Relaxed structures: Hf2SiN4

Biaxial strain was applied to Hf2SiN4 in the (001) plane. Positive strain is tensile. Indices refer to the conventional cell of the ordered crystal (I-42d). The atoms and the rest of the lattice relaxed, so that the only stress is the imposed one.

Hf2SiN4 (I-42d), relaxed in PBE (VASP):
{"group": "I-42d", "cell": {"a": 7.259, "c": 6.609}, "sites": [["Hf", "8d", 0.207, 0.75, 0.125], ["N", "16e", 0.0364, 0.7086, 0.8778], ["Si", "4b", 0, 0, 0.5]]}

Hf2SiN4 (I-42d), -2.4% biaxial strain in the (001) plane, relaxed in PBE (VASP):
{"group": "I-42d", "cell": {"a": 7.085, "c": 6.738}, "sites": [["Hf", "8d", 0.2032, 0.75, 0.125], ["N", "16e", 0.0388, 0.7122, 0.8748], ["Si", "4b", 0, 0, 0.5]]}

Hf2SiN4 (I-42d), -1.2% biaxial strain in the (001) plane, relaxed in PBE (VASP):
{"group": "I-42d", "cell": {"a": 7.172, "c": 6.67}, "sites": [["Hf", "8d", 0.2054, 0.75, 0.125], ["N", "16e", 0.0376, 0.7103, 0.8764], ["Si", "4b", 0, 0, 0.5]]}

Hf2SiN4 (I-42d), +1.2% biaxial strain in the (001) plane, relaxed in PBE (VASP):
{"group": "I-42d", "cell": {"a": 7.346, "c": 6.554}, "sites": [["Hf", "8d", 0.208, 0.75, 0.125], ["N", "16e", 0.0352, 0.707, 0.8791], ["Si", "4b", 0, 0, 0.5]]}

Hf2SiN4 (I-42d), +2.4% biaxial strain in the (001) plane, relaxed in PBE (VASP):
{"group": "I-42d", "cell": {"a": 7.433, "c": 6.505}, "sites": [["Hf", "8d", 0.2084, 0.75, 0.125], ["N", "16e", 0.0341, 0.7054, 0.8804], ["Si", "4b", 0, 0, 0.5]]}

Hf2SiN4 (I-42d), +2.4% biaxial strain in the (001) plane, other dimensions held, relaxed in PBE (VASP):
{"group": "I-42d", "cell": {"a": 7.433, "c": 6.609}, "sites": [["Hf", "8d", 0.206, 0.75, 0.125], ["N", "16e", 0.0332, 0.7045, 0.8818], ["Si", "4b", 0, 0, 0.5]]}
